Relaxed structures from a DFT study of As on O's site in Nb2O5 (C2/c)

They can include metastable forms and reference structures, such as a clean host or a free molecule. Learned potentials proposed many of the starting structures, and made any amorphous part.

A periodic cell (AsNb20O49, charge -1), relaxed in r2SCAN:
70
Lattice="6.3972 -7.3394 0.0298 -7.8231 -2.4465 5.3619 -4.9713 -7.3394 -5.4214" pbc="T T T"
Nb -3.557 -11.054 -4.052
As -5.327 -7.603 -4.054
Nb -0.783 -13.386 -4.048
Nb -3.469 -6.056 -4.044
O -1.874 -14.974 -3.359
O -1.722 -10.161 -3.401
O 2.145 -11.93 -2.874
O -4.212 -9.693 -2.754
O -7.08 -9.972 -2.623
O -0.651 -12.493 -2.468
O -0.672 -7.615 -2.495
O -3.175 -11.94 -2.034
O 3.155 -9.392 -2
O -3.151 -6.978 -1.989
Nb -4.262 -13.424 -1.376
O -6.04 -12.653 -1.373
Nb -1.427 -10.943 -1.35
O 0.361 -10.22 -1.351
Nb -7.84 -8.509 -1.378
Nb -4.277 -8.451 -1.378
Nb 2.126 -6.052 -1.391
Nb 2.152 -10.92 -1.338
Nb -1.401 -6.077 -1.318
O 0.359 -5.293 -1.338
O -6.073 -7.773 -1.205
O -2.475 -14.327 -0.672
O -8.841 -11.893 -0.746
O -2.437 -9.4 -0.694
O 3.877 -6.963 -0.718
O -2.49 -4.573 -0.704
O -5.011 -14.954 -0.244
O -4.948 -10.035 -0.203
O 1.395 -7.614 -0.219
O -4.993 -5.154 -0.22
O 1.389 -2.646 -0.118
O -1.484 -2.329 0.043
O -7.77 -9.535 0.122
O -7.819 -14.388 0.15
O -1.421 -11.929 0.186
O -1.395 -7.044 0.224
O -10.223 -10.109 0.604
O -3.933 -7.686 0.644
O 2.38 -5.25 0.649
O -3.95 -12.593 0.679
O -3.972 -2.807 0.662
O -6.754 -11.774 1.29
Nb -8.561 -11.026 1.318
Nb -4.988 -11.043 1.308
O -0.356 -9.32 1.334
Nb -2.125 -8.619 1.338
Nb 1.45 -8.556 1.335
O -6.754 -6.863 1.343
Nb -8.535 -6.121 1.326
Nb -4.976 -6.143 1.304
O -0.373 -4.453 1.35
Nb -2.151 -3.723 1.323
O -3.176 -10.136 2.015
O -9.477 -7.69 2.007
O -3.167 -5.254 1.997
O -5.722 -9.494 2.444
O 0.619 -7.066 2.519
O -5.658 -4.636 2.5
O -8.539 -5.119 2.837
O -2.143 -7.611 2.869
O -4.654 -6.98 3.35
O -4.652 -2.092 3.361
O -1.034 -10.233 3.891
Nb -2.841 -10.896 4.045
Nb -2.836 -6.068 4.02
Nb -5.658 -3.614 4.022

A periodic cell (AsNb20O49, charge +1), relaxed in r2SCAN:
70
Lattice="6.3972 -7.3394 0.0298 -7.8231 -2.4465 5.3619 -4.9713 -7.3394 -5.4214" pbc="T T T"
As -5.186 -7.646 -4.375
Nb -0.841 -13.429 -4.057
Nb -3.568 -11.054 -4.037
O -1.828 -15.03 -3.406
O -1.704 -10.158 -3.399
O 2.08 -12.004 -2.879
O -4.186 -9.594 -2.783
O -7.106 -10.027 -2.613
O -0.652 -12.543 -2.487
O -0.669 -7.626 -2.479
O -3.182 -11.901 -2.037
O 3.118 -9.475 -2.044
O -3.182 -6.991 -2.006
O -5.998 -7.775 -1.56
Nb -4.246 -13.407 -1.401
O -6.039 -12.68 -1.377
Nb -1.414 -10.937 -1.386
O 0.37 -10.228 -1.35
Nb -7.815 -8.516 -1.396
Nb 2.109 -6.076 -1.401
Nb 2.118 -11.004 -1.31
Nb -4.224 -8.486 -1.303
Nb -1.404 -6.119 -1.288
O 0.342 -5.324 -1.304
O -8.883 -11.864 -0.756
O -2.448 -14.322 -0.694
O -2.399 -9.422 -0.654
O 3.846 -6.993 -0.74
O -2.502 -4.608 -0.701
O -4.991 -14.966 -0.286
O -4.969 -10.05 -0.217
O 1.37 -7.645 -0.208
O -5.018 -5.19 -0.199
O 1.409 -2.677 -0.112
O -1.558 -2.324 0.027
O -7.72 -9.498 0.121
O -7.823 -14.416 0.158
O -1.384 -11.937 0.157
O -1.395 -7.079 0.263
O -10.197 -10.066 0.629
O -3.941 -12.61 0.677
O -3.959 -7.699 0.683
O 2.413 -5.265 0.664
O -3.997 -2.844 0.658
O -6.774 -11.806 1.247
Nb -5.021 -11.073 1.286
Nb -8.557 -11.017 1.324
Nb 1.428 -8.592 1.336
Nb -11.152 -8.38 1.305
O -6.744 -6.9 1.318
Nb -4.969 -6.158 1.35
Nb -8.476 -6.072 1.285
Nb -2.173 -3.751 1.331
Nb -2.117 -8.632 1.374
O -0.373 -4.44 1.355
O -0.368 -9.374 1.496
O -3.185 -10.154 1.997
O -9.442 -7.661 2.032
O -3.197 -5.269 2.021
O -5.733 -9.531 2.44
O 0.671 -7.049 2.497
O -5.727 -4.592 2.53
O -8.447 -5.06 2.807
O -2.171 -7.629 2.912
O -4.685 -6.975 3.374
O -4.648 -2.081 3.392
Nb -2.987 -10.982 3.965
Nb -2.838 -6.09 4.043
Nb -5.637 -3.621 4.062
O -7.558 -2.88 4.474

A periodic cell (AsNb20O49, charge +3), relaxed in r2SCAN:
70
Lattice="6.3972 -7.3394 0.0298 -7.8231 -2.4465 5.3619 -4.9713 -7.3394 -5.4214" pbc="T T T"
As -5.321 -8.023 -4.092
Nb -3.339 -6.043 -4.077
Nb -0.951 -13.393 -4.029
Nb -3.601 -11.002 -4.016
O -1.847 -15.022 -3.355
O -1.797 -10.123 -3.344
O -4.516 -9.246 -3.028
O 2.037 -12.098 -2.886
O -7.112 -10.007 -2.607
O -0.746 -12.543 -2.45
O -0.693 -7.622 -2.497
O -3.288 -11.803 -2.03
O 3.163 -9.484 -2.041
O -3.232 -7.001 -2.021
Nb -4.253 -13.414 -1.403
Nb 2.141 -11.024 -1.371
Nb -1.428 -10.91 -1.366
O 0.373 -10.263 -1.351
Nb -7.833 -8.536 -1.37
O -6.014 -7.761 -1.389
Nb 2.143 -6.131 -1.411
O 0.374 -5.361 -1.354
O -6.048 -12.72 -1.343
Nb -1.383 -6.078 -1.338
Nb -4.242 -8.403 -1.127
O -2.468 -14.324 -0.695
O -8.856 -11.946 -0.71
O -2.447 -9.398 -0.692
O 3.931 -7.023 -0.679
O -2.402 -4.488 -0.726
O -4.993 -15.02 -0.274
O -4.967 -10.114 -0.301
O 1.411 -7.627 -0.211
O -4.916 -5.162 -0.154
O 1.413 -2.658 -0.111
O -7.75 -9.526 0.145
O -7.717 -14.559 0.219
O -1.43 -11.92 0.192
O -1.419 -7.042 0.22
O -1.165 -1.889 0.291
O -10.21 -10.128 0.588
O -3.875 -2.776 0.604
O -3.956 -12.632 0.676
O -3.962 -7.699 0.716
O 2.368 -5.245 0.708
Nb -5.021 -11.098 1.244
O -6.769 -11.847 1.277
Nb -8.537 -11.044 1.322
Nb 1.446 -8.59 1.331
O -6.735 -6.906 1.3
Nb -8.477 -6.09 1.255
O -0.39 -4.378 1.333
Nb -2.22 -3.756 1.345
O -0.333 -9.371 1.371
Nb -2.057 -8.575 1.363
Nb -4.998 -6.104 1.415
O -9.498 -7.731 1.944
O -3.161 -10.147 1.953
O -3.139 -5.258 2.069
O -5.689 -9.55 2.418
O 0.67 -7.051 2.491
O -5.698 -4.62 2.527
O -2.128 -7.628 2.907
O -8.532 -5.23 2.873
O -4.639 -7.012 3.397
O -4.645 -2.098 3.374
Nb -2.908 -10.929 3.812
O -1.113 -10.251 4
Nb -2.836 -6.131 4.125
Nb -5.677 -3.589 4.057

A periodic cell (AsNb20O49, atomic moments summing to 0.7 μB), relaxed in r2SCAN:
70
Lattice="6.3972 -7.3394 0.0298 -7.8231 -2.4465 5.3619 -4.9713 -7.3394 -5.4214" pbc="T T T"
As -5.326 -7.597 -4.071
Nb -3.428 -6.03 -4.067
Nb -0.826 -13.368 -4.043
Nb -3.565 -11.039 -4.042
O -1.867 -14.974 -3.372
O -1.718 -10.159 -3.393
O 2.125 -11.963 -2.878
O -4.208 -9.639 -2.751
O -7.081 -9.976 -2.641
O -0.646 -12.514 -2.456
O -0.672 -7.62 -2.499
O -3.177 -11.921 -2.034
O 3.142 -9.431 -2.028
O -3.163 -6.991 -1.982
Nb -4.26 -13.416 -1.393
O -6.041 -12.659 -1.371
Nb -7.829 -8.515 -1.394
O -6.026 -7.772 -1.378
Nb 2.127 -6.07 -1.398
Nb 2.14 -10.957 -1.333
Nb -1.418 -10.945 -1.348
O 0.365 -10.225 -1.349
Nb -4.228 -8.477 -1.304
Nb -1.4 -6.094 -1.31
O 0.358 -5.314 -1.345
O -2.47 -14.332 -0.688
O -8.862 -11.885 -0.746
O -2.417 -9.412 -0.664
O 3.886 -6.979 -0.722
O -2.481 -4.576 -0.706
O -5.014 -14.97 -0.271
O -4.962 -10.046 -0.196
O 1.389 -7.623 -0.22
O -4.989 -5.168 -0.206
O 1.387 -2.636 -0.102
O -1.485 -2.297 0.034
O -7.749 -9.522 0.113
O -7.821 -14.393 0.161
O -1.408 -11.942 0.181
O -1.393 -7.06 0.236
O -10.219 -10.091 0.605
O 2.383 -5.248 0.65
O -3.948 -12.613 0.67
O -3.937 -7.693 0.681
O -3.969 -2.811 0.651
O -6.766 -11.796 1.272
Nb -5.001 -11.075 1.303
Nb -8.558 -11.029 1.316
Nb 1.446 -8.567 1.33
O -6.745 -6.893 1.31
Nb -8.515 -6.133 1.299
Nb -4.973 -6.145 1.331
Nb -2.157 -3.728 1.311
O -0.349 -9.345 1.39
Nb -2.109 -8.619 1.368
O -0.371 -4.443 1.351
O -3.174 -10.148 1.991
O -9.489 -7.697 2.009
O -3.176 -5.248 2.01
O -5.718 -9.519 2.443
O 0.631 -7.057 2.504
O -5.699 -4.629 2.513
O -8.516 -5.129 2.809
O -2.144 -7.612 2.896
O -4.66 -6.979 3.36
O -4.643 -2.091 3.363
Nb -2.887 -10.931 3.982
O -1.082 -10.229 4.048
Nb -2.841 -6.064 4.03
Nb -5.667 -3.605 4.026

A periodic cell (AsNb20O49, charge +2, atomic moments summing to 0.9 μB), relaxed in r2SCAN:
70
Lattice="6.3972 -7.3394 0.0298 -7.8231 -2.4465 5.3619 -4.9713 -7.3394 -5.4214" pbc="T T T"
As -5.323 -8.051 -4.081
Nb -3.428 -6.084 -4.099
Nb -0.853 -13.433 -4.013
Nb -3.556 -11.052 -4.027
O -1.88 -15.015 -3.349
O -1.797 -10.125 -3.339
O -4.513 -9.266 -3.011
O 2.071 -12.049 -2.888
O -7.107 -9.995 -2.622
O -0.681 -7.622 -2.497
O -0.729 -12.548 -2.445
O -3.281 -11.809 -2.029
O 3.164 -9.462 -2.028
O -3.23 -7.004 -2.019
Nb -4.256 -13.419 -1.402
Nb 2.139 -11.011 -1.363
Nb -7.835 -8.539 -1.38
O -6.016 -7.757 -1.374
Nb -1.399 -6.075 -1.36
Nb 2.15 -6.121 -1.389
O 0.374 -5.363 -1.356
O -6.04 -12.705 -1.336
Nb -1.428 -10.926 -1.345
O 0.365 -10.255 -1.345
Nb -4.246 -8.422 -1.138
O -2.479 -14.33 -0.698
O -8.848 -11.926 -0.724
O -2.441 -9.398 -0.685
O 3.951 -7.013 -0.671
O -2.398 -4.479 -0.717
O -5.007 -15.026 -0.289
O -4.962 -10.109 -0.278
O 1.413 -7.631 -0.213
O -4.923 -5.156 -0.158
O 1.422 -2.658 -0.099
O -7.742 -9.525 0.137
O -7.762 -14.501 0.208
O -1.448 -11.942 0.19
O -1.429 -7.038 0.201
O -1.168 -1.921 0.268
O -10.19 -10.128 0.59
O -3.871 -2.773 0.614
O -3.963 -12.633 0.678
O -3.962 -7.687 0.71
O 2.409 -5.26 0.71
O -6.767 -11.836 1.279
Nb -5.019 -11.102 1.266
Nb -8.547 -11.041 1.321
Nb 1.449 -8.586 1.337
O -6.746 -6.902 1.293
Nb -8.515 -6.141 1.274
O -0.374 -4.379 1.339
Nb -2.205 -3.755 1.33
O -0.339 -9.366 1.374
Nb -2.062 -8.576 1.357
Nb -5.008 -6.106 1.407
O -3.164 -10.139 1.941
O -9.537 -7.728 1.955
O -3.141 -5.249 2.051
O -5.682 -9.544 2.439
O 0.644 -7.042 2.485
O -5.7 -4.625 2.529
O -2.132 -7.617 2.898
O -8.523 -5.217 2.857
O -4.646 -7.006 3.385
O -4.65 -2.099 3.376
Nb -2.896 -10.923 3.815
O -1.102 -10.24 3.998
Nb -2.834 -6.111 4.103
Nb -5.676 -3.596 4.065

A periodic cell (AsNb20O49, charge +5), relaxed in r2SCAN:
70
Lattice="6.3972 -7.3394 0.0298 -7.8231 -2.4465 5.3619 -4.9713 -7.3394 -5.4214" pbc="T T T"
Nb -0.977 -13.286 -4.089
Nb -3.62 -10.942 -4.025
Nb -3.243 -5.967 -4.014
As -5.888 -8.504 -3.71
O -1.746 -14.993 -3.432
O -1.8 -10.108 -3.377
O -4.395 -9.294 -3.038
O 2.002 -12.106 -2.875
O -6.916 -9.759 -2.86
O -0.746 -12.51 -2.478
O -0.701 -7.604 -2.518
O -3.266 -11.794 -2.033
O 3.169 -9.483 -2.039
O -3.223 -6.961 -2.013
O -6.009 -7.817 -1.505
Nb -4.276 -13.38 -1.405
O -6.06 -12.675 -1.366
Nb 2.084 -10.985 -1.391
Nb -1.453 -10.896 -1.389
O 0.345 -10.215 -1.408
Nb 2.138 -6.113 -1.433
Nb -7.911 -8.493 -1.338
Nb -1.322 -6.136 -1.341
O 0.387 -5.318 -1.349
Nb -4.204 -8.356 -1.093
O -2.423 -14.273 -0.697
O -8.87 -11.911 -0.679
O -2.45 -9.37 -0.698
O 3.941 -6.998 -0.675
O -2.398 -4.512 -0.722
O -4.973 -10.073 -0.287
O -4.929 -14.949 -0.221
O 1.423 -7.603 -0.22
O 1.399 -2.697 -0.175
O -4.916 -5.135 -0.144
O -7.655 -14.543 0.198
O -1.366 -11.844 0.206
O -7.815 -9.516 0.15
O -1.39 -7.025 0.247
O -1.286 -2.093 0.212
O -10.377 -10.126 0.646
O -3.905 -2.791 0.603
O -3.92 -12.584 0.657
O -3.949 -7.66 0.713
O 2.385 -5.197 0.704
Nb -5.008 -11.067 1.246
Nb -8.449 -5.972 1.248
Nb -2.239 -3.894 1.17
O -6.775 -11.828 1.285
Nb -8.527 -11.068 1.296
Nb 1.458 -8.586 1.311
O -6.747 -6.904 1.269
O -0.316 -9.342 1.387
Nb -2.05 -8.568 1.385
Nb -5.047 -6.075 1.425
O -0.401 -4.395 1.38
O -9.472 -7.648 1.95
O -3.161 -10.132 1.975
O -3.155 -5.224 2.112
O -5.695 -9.526 2.401
O 0.747 -7.064 2.515
O -5.722 -4.589 2.533
O -2.112 -7.605 2.913
O -8.492 -5.171 2.879
O -4.633 -6.99 3.391
O -4.56 -2.12 3.356
Nb -2.898 -10.896 3.846
O -1.116 -10.216 4.103
Nb -2.838 -6.103 4.116
Nb -5.708 -3.58 4.08

A periodic cell (AsNb20O49, charge +4, atomic moments summing to 0.9 μB), relaxed in r2SCAN:
70
Lattice="6.3972 -7.3394 0.0298 -7.8231 -2.4465 5.3619 -4.9713 -7.3394 -5.4214" pbc="T T T"
Nb -0.959 -13.296 -4.09
Nb -3.615 -10.954 -4.022
Nb -3.244 -5.964 -4.005
As -5.873 -8.509 -3.716
O -1.753 -14.991 -3.427
O -1.792 -10.112 -3.386
O -4.388 -9.303 -3.027
O 2.006 -12.1 -2.878
O -6.91 -9.757 -2.861
O -0.741 -12.513 -2.474
O -0.703 -7.613 -2.514
O -3.265 -11.803 -2.022
O 3.156 -9.482 -2.044
O -3.228 -6.959 -2.013
O -6.011 -7.809 -1.51
Nb -4.277 -13.381 -1.399
O -6.058 -12.668 -1.361
Nb 2.094 -10.973 -1.389
Nb -1.45 -10.893 -1.4
O 0.347 -10.214 -1.407
Nb -7.916 -8.495 -1.35
Nb 2.143 -6.119 -1.42
Nb -1.323 -6.144 -1.337
O 0.386 -5.323 -1.35
Nb -4.214 -8.352 -1.081
O -2.427 -14.269 -0.698
O -8.854 -11.906 -0.689
O -2.456 -9.37 -0.708
O 3.935 -6.981 -0.674
O -2.393 -4.514 -0.732
O -4.986 -10.068 -0.285
O -4.933 -14.951 -0.216
O 1.418 -7.606 -0.21
O 1.393 -2.697 -0.168
O -4.907 -5.135 -0.144
O -7.818 -9.516 0.147
O -7.663 -14.513 0.216
O -1.373 -11.845 0.195
O -1.392 -7.038 0.246
O -1.277 -2.093 0.216
O -3.905 -2.788 0.604
O -3.929 -12.588 0.657
O -10.377 -10.123 0.655
O -3.946 -7.661 0.72
O 2.386 -5.21 0.715
Nb -8.445 -5.974 1.24
Nb -2.232 -3.889 1.161
O -6.775 -11.831 1.291
Nb -8.525 -11.064 1.287
Nb -5.008 -11.067 1.251
Nb 1.452 -8.59 1.326
O -6.751 -6.912 1.259
O -0.319 -9.36 1.38
Nb -2.055 -8.587 1.392
Nb -5.054 -6.064 1.432
O -0.398 -4.405 1.38
O -3.185 -10.135 1.94
O -9.471 -7.647 1.954
O -3.152 -5.215 2.106
O -5.704 -9.527 2.408
O 0.734 -7.062 2.516
O -5.732 -4.596 2.527
O -2.117 -7.595 2.911
O -8.492 -5.159 2.864
O -4.64 -6.988 3.392
O -4.55 -2.114 3.352
Nb -2.872 -10.874 3.838
O -1.095 -10.199 4.095
Nb -2.836 -6.107 4.108
Nb -5.705 -3.593 4.095

A periodic cell (AsNb20O49, charge -1), relaxed in r2SCAN:
70
Lattice="6.3972 -7.3394 0.0298 -7.8231 -2.4465 5.3619 -4.9713 -7.3394 -5.4214" pbc="T T T"
Nb -0.714 -13.525 -4.057
Nb -3.511 -6.146 -4.098
Nb -3.579 -11.055 -4.014
O -5.302 -6.866 -4.025
O -1.745 -15.054 -3.408
O -1.724 -10.149 -3.386
O 2.155 -11.817 -3.051
O -4.221 -9.492 -2.859
O -7.188 -10.113 -2.608
O -0.745 -12.502 -2.539
O -0.69 -7.543 -2.528
O -3.215 -11.861 -2.007
O 3.257 -9.275 -2.012
O -3.215 -6.939 -2.04
Nb 2.069 -10.751 -1.571
O 0.292 -9.99 -1.497
O -6.093 -7.898 -1.477
Nb -4.221 -13.431 -1.386
O -5.998 -12.685 -1.351
Nb -1.386 -10.955 -1.351
Nb -7.864 -8.581 -1.398
Nb -1.437 -6.003 -1.363
Nb -4.241 -8.452 -1.343
Nb 2.129 -6.108 -1.27
O 0.373 -5.323 -1.301
O -2.484 -4.48 -0.772
O -2.449 -14.329 -0.707
O -8.798 -11.869 -0.692
O -2.425 -9.442 -0.731
O 3.977 -6.97 -0.633
As -5.255 -5.356 -0.464
O -4.948 -14.999 -0.275
O -4.979 -10.049 -0.259
O 1.431 -7.646 -0.189
O 1.43 -2.723 -0.124
O -7.812 -9.543 0.143
O -7.77 -14.392 0.205
O -1.465 -11.958 0.212
O -1.445 -7.031 0.165
O -1.403 -2.168 0.203
O -3.975 -2.817 0.585
O -3.978 -12.579 0.666
O -10.312 -10.154 0.667
O -3.895 -7.875 0.713
O 2.441 -5.255 0.753
Nb -4.895 -10.977 1.296
O -0.325 -9.388 1.294
Nb -8.56 -6.125 1.328
O -0.39 -4.429 1.349
Nb -2.226 -3.79 1.296
O -6.685 -11.72 1.373
Nb -8.507 -11.062 1.367
Nb -2.094 -8.578 1.356
Nb 1.434 -8.648 1.359
O -6.871 -6.994 1.395
Nb -5.024 -6.417 1.518
O -3.096 -10.138 1.98
O -9.596 -7.693 1.967
O -3.162 -5.315 2.023
O -5.629 -9.418 2.479
O 0.709 -7.058 2.486
O -5.682 -4.743 2.593
O -2.08 -7.621 2.906
O -8.512 -5.154 2.878
O -4.677 -2.111 3.328
O -4.598 -7.013 3.548
Nb -5.656 -3.677 4.05
Nb -2.79 -10.958 4.085
O -1.01 -10.215 4.062
Nb -2.809 -6.074 4.089

A periodic cell (AsNb20O49, charge +1), relaxed in r2SCAN:
70
Lattice="6.3972 -7.3394 0.0298 -7.8231 -2.4465 5.3619 -4.9713 -7.3394 -5.4214" pbc="T T T"
Nb -0.716 -13.522 -4.056
Nb -3.619 -11.103 -4.07
O -5.308 -6.905 -4.087
Nb -3.549 -6.17 -4.09
O -1.746 -15.062 -3.402
O -1.709 -10.143 -3.415
O 2.166 -11.858 -3.02
O -4.237 -9.534 -2.91
O -0.696 -12.502 -2.551
O -7.151 -10.114 -2.578
O -0.737 -7.568 -2.505
O -3.207 -11.865 -2.032
O 3.226 -9.271 -2.029
O -3.269 -6.943 -2.043
Nb -1.464 -10.853 -1.508
Nb 2.136 -10.803 -1.537
O -6.073 -7.837 -1.471
Nb -4.223 -13.435 -1.386
O 0.309 -10.128 -1.439
Nb -7.854 -8.561 -1.413
Nb -4.273 -8.503 -1.409
O -5.988 -12.661 -1.315
Nb -1.454 -6.037 -1.349
O 0.331 -5.339 -1.277
Nb 2.095 -6.155 -1.242
O -2.414 -14.303 -0.706
O -8.801 -11.845 -0.682
O -2.456 -9.443 -0.689
O -2.645 -4.572 -0.742
O 3.958 -6.974 -0.645
As -5.595 -5.29 -0.341
O -4.918 -14.951 -0.231
O -4.995 -10.014 -0.248
O 1.408 -7.68 -0.189
O 1.422 -2.739 -0.15
O -0.944 -12.066 0.028
O -1.436 -2.228 0.149
O -7.766 -14.389 0.21
O -7.792 -9.499 0.159
O -1.427 -7.048 0.173
O -3.809 -12.466 0.615
O -3.901 -7.725 0.617
O -3.982 -2.828 0.623
O -10.312 -10.141 0.67
O 2.434 -5.289 0.76
Nb -8.491 -11.007 1.321
Nb -4.902 -10.961 1.297
Nb -8.551 -6.167 1.308
O -0.42 -4.466 1.31
Nb -2.246 -3.774 1.323
O -6.682 -11.713 1.393
O -0.343 -9.374 1.353
Nb 1.435 -8.656 1.388
Nb -2.084 -8.568 1.363
O -6.823 -6.99 1.493
Nb -4.976 -6.51 1.664
O -3.127 -10.084 1.977
O -9.556 -7.659 1.979
O -3.211 -5.312 2.025
O -5.622 -9.377 2.459
O 0.701 -7.054 2.491
O -5.69 -4.728 2.59
O -8.517 -5.092 2.784
O -2.154 -7.58 2.897
O -4.66 -2.097 3.348
O -4.679 -6.97 3.639
Nb -5.674 -3.672 4.045
Nb -2.802 -10.949 4.07
O -1.027 -10.206 4.069
Nb -2.795 -6.046 4.121

A periodic cell (AsNb20O49, charge +3), relaxed in r2SCAN:
70
Lattice="6.3972 -7.3394 0.0298 -7.8231 -2.4465 5.3619 -4.9713 -7.3394 -5.4214" pbc="T T T"
Nb -0.623 -13.491 -4.079
Nb -3.539 -10.955 -4.086
Nb -3.519 -6.09 -4.124
O -5.291 -6.908 -4.016
O -1.692 -14.978 -3.381
O -1.74 -10.113 -3.412
O -4.317 -9.5 -2.948
O 2.074 -12.006 -2.761
O -0.691 -7.541 -2.608
O -0.674 -12.48 -2.546
O -6.997 -9.922 -2.538
O -3.244 -11.864 -2.058
O -3.187 -6.985 -2.091
O 3.125 -9.353 -2.029
Nb -4.318 -13.373 -1.485
O -6.135 -12.661 -1.481
Nb -1.384 -11.017 -1.396
Nb -4.118 -8.493 -1.438
Nb -7.777 -8.41 -1.379
Nb -1.399 -6.06 -1.374
Nb 2.226 -10.926 -1.306
O 0.363 -5.276 -1.301
O 0.393 -10.336 -1.232
Nb 2.071 -6.072 -1.051
O -5.927 -7.692 -1.02
O -2.521 -14.287 -0.756
O -8.884 -11.889 -0.804
O -2.469 -9.482 -0.755
O -2.502 -4.578 -0.663
O 3.963 -6.978 -0.636
O -5.031 -14.868 -0.238
O 1.433 -7.705 -0.226
O 1.428 -2.71 -0.247
O -7.864 -14.402 0.043
O -5.056 -9.714 0.11
O -7.821 -9.491 0.093
O -1.275 -7.123 0.087
O -1.386 -2.173 0.126
O -1.373 -11.999 0.164
O -3.668 -7.626 0.502
O -4.025 -12.499 0.567
O -10.339 -10.097 0.566
O 2.455 -5.227 0.702
O -3.858 -2.749 0.687
As -4.84 -5.287 0.989
O -6.77 -11.757 1.292
Nb -8.569 -11.015 1.251
O -0.272 -9.392 1.335
Nb -2.023 -8.624 1.294
Nb -5.426 -7.899 1.298
O -7.109 -7.09 1.337
Nb -8.686 -6.056 1.27
O -0.314 -4.448 1.337
Nb -5.006 -11.101 1.416
Nb 1.477 -8.62 1.41
Nb -2.026 -3.594 1.362
O -3.245 -5.125 1.903
O -3.179 -10.061 2.02
O -9.678 -7.62 1.975
O -5.712 -4.439 2.313
O 0.69 -7.044 2.43
O -5.79 -9.43 2.529
O -2.074 -7.583 2.789
O -8.59 -5.098 2.815
O -4.708 -7.213 3.152
O -4.599 -2.047 3.358
Nb -2.904 -6.11 3.902
Nb -2.777 -10.877 4.015
Nb -5.628 -3.608 3.978
O -1.021 -10.181 4.062

A periodic cell (AsNb20O49, atomic moments summing to 0.9 μB), relaxed in r2SCAN:
70
Lattice="6.3972 -7.3394 0.0298 -7.8231 -2.4465 5.3619 -4.9713 -7.3394 -5.4214" pbc="T T T"
Nb -0.702 -13.518 -4.062
Nb -3.616 -11.098 -4.063
O -5.304 -6.915 -4.083
Nb -3.541 -6.166 -4.086
O -1.75 -15.056 -3.411
O -1.717 -10.146 -3.427
O 2.145 -11.869 -3.019
O -4.229 -9.538 -2.897
O -0.692 -12.505 -2.556
O -7.155 -10.109 -2.59
O -0.729 -7.558 -2.519
O -3.208 -11.878 -2.029
O 3.232 -9.283 -2.035
O -3.268 -6.949 -2.039
Nb -1.47 -10.859 -1.507
Nb 2.126 -10.81 -1.534
O -6.081 -7.841 -1.482
Nb -4.232 -13.444 -1.388
O 0.31 -10.131 -1.443
Nb -7.857 -8.569 -1.425
Nb -4.278 -8.498 -1.395
Nb -1.444 -6.022 -1.375
O -5.987 -12.664 -1.326
O 0.335 -5.317 -1.27
Nb 2.099 -6.136 -1.248
O -2.423 -14.313 -0.72
O -8.799 -11.851 -0.682
O -2.457 -9.446 -0.691
O -2.63 -4.564 -0.745
O 3.963 -6.983 -0.646
O -5.002 -10.019 -0.259
As -5.567 -5.265 -0.305
O -4.926 -14.963 -0.241
O 1.407 -7.673 -0.204
O 1.415 -2.738 -0.145
O -0.944 -12.075 0.026
O -7.799 -9.51 0.144
O -1.424 -2.231 0.14
O -7.754 -14.391 0.212
O -1.436 -7.043 0.157
O -3.845 -12.483 0.612
O -3.907 -7.747 0.628
O -3.971 -2.816 0.621
O -10.316 -10.149 0.664
O 2.436 -5.285 0.758
Nb -8.487 -11.02 1.32
Nb -4.898 -10.954 1.302
O -0.342 -9.378 1.337
Nb -2.077 -8.556 1.349
Nb -8.556 -6.153 1.284
O -0.418 -4.465 1.32
Nb -2.249 -3.791 1.317
O -6.687 -11.715 1.383
Nb 1.437 -8.646 1.372
O -6.856 -7.019 1.464
Nb -5.016 -6.539 1.68
O -3.124 -10.083 1.967
O -9.581 -7.67 1.977
O -3.197 -5.312 2.031
O -5.619 -9.398 2.462
O 0.697 -7.06 2.48
O -5.69 -4.765 2.619
O -8.505 -5.086 2.769
O -2.118 -7.585 2.895
O -4.666 -2.105 3.341
O -4.616 -6.998 3.651
Nb -2.807 -10.958 4.061
O -1.026 -10.213 4.059
Nb -2.799 -6.052 4.11
Nb -5.676 -3.67 4.05

A periodic cell (AsNb20O49, charge +2, atomic moments summing to 0.7 μB), relaxed in r2SCAN:
70
Lattice="6.3972 -7.3394 0.0298 -7.8231 -2.4465 5.3619 -4.9713 -7.3394 -5.4214" pbc="T T T"
Nb -3.643 -11.105 -4.071
O -5.31 -6.918 -4.093
Nb -3.55 -6.187 -4.107
Nb -0.703 -13.504 -4.042
O -1.752 -15.062 -3.41
O -1.705 -10.139 -3.416
O 2.14 -11.881 -2.995
O -4.247 -9.531 -2.927
O -7.155 -10.105 -2.592
O -0.683 -12.513 -2.52
O -0.73 -7.549 -2.523
O -3.257 -6.943 -2.06
O -3.208 -11.862 -2.039
O 3.208 -9.247 -2.047
Nb 2.158 -10.792 -1.55
Nb -1.473 -10.837 -1.535
Nb -4.229 -13.44 -1.402
O 0.307 -10.152 -1.449
Nb -7.832 -8.545 -1.424
Nb -4.273 -8.489 -1.432
O -6.059 -7.769 -1.441
Nb -1.447 -6.027 -1.361
O -5.993 -12.655 -1.322
O 0.346 -5.344 -1.274
Nb 2.087 -6.212 -1.174
O -2.428 -14.307 -0.731
O -8.799 -11.848 -0.688
O -2.455 -9.427 -0.691
O -2.657 -4.568 -0.747
O 3.966 -6.978 -0.633
O -5.003 -10.006 -0.276
O -4.928 -14.935 -0.229
O 1.398 -7.74 -0.216
As -5.603 -5.212 -0.222
O 1.423 -2.751 -0.152
O -0.936 -12.049 0.056
O -7.793 -9.495 0.138
O -1.47 -2.245 0.141
O -7.765 -14.389 0.221
O -1.441 -7.04 0.163
O -3.807 -12.439 0.605
O -10.312 -10.144 0.648
O -3.936 -7.718 0.604
O -4.016 -2.864 0.633
O 2.429 -5.302 0.767
Nb -8.485 -10.995 1.307
Nb -4.89 -10.899 1.295
Nb -2.069 -8.563 1.345
Nb -8.603 -6.14 1.294
O -0.439 -4.476 1.304
Nb -2.275 -3.813 1.336
O -6.665 -11.661 1.42
O -0.34 -9.377 1.375
Nb 1.446 -8.676 1.419
O -6.846 -7.019 1.381
Nb -5.038 -6.684 1.773
O -3.11 -10.086 1.973
O -9.572 -7.646 1.973
O -3.252 -5.341 2.029
O -5.559 -9.214 2.417
O 0.686 -7.05 2.469
O -5.711 -4.792 2.571
O -8.528 -5.12 2.793
O -2.184 -7.584 2.884
O -4.659 -2.116 3.341
O -4.693 -6.963 3.693
Nb -5.662 -3.714 4.021
Nb -2.797 -10.952 4.084
O -1.014 -10.241 4.074
Nb -2.788 -6.05 4.121
